Relaxed structures: In2CTe

Hydrostatic pressure was applied to In2CTe. The atoms and the lattice relaxed at each pressure.

In2CTe (R-3m), at 0.5 GPa, relaxed in PBE (VASP):
{"group": "R-3m", "cell": {"a": 3.684, "c": 21.224}, "sites": [["C", "3b", 0, 0, 0.5], ["In", "6c", 0, 0, 0.2235], ["Te", "3a", 0, 0, 0]]}

In2CTe (R-3m), at 1 GPa, relaxed in PBE (VASP):
{"group": "R-3m", "cell": {"a": 3.676, "c": 21.171}, "sites": [["C", "3b", 0, 0, 0.5], ["In", "6c", 0, 0, 0.2236], ["Te", "3a", 0, 0, 0]]}

In2CTe (R-3m), at 1.5 GPa, relaxed in PBE (VASP):
{"group": "R-3m", "cell": {"a": 3.669, "c": 21.12}, "sites": [["C", "3b", 0, 0, 0.5], ["In", "6c", 0, 0, 0.2237], ["Te", "3a", 0, 0, 0]]}
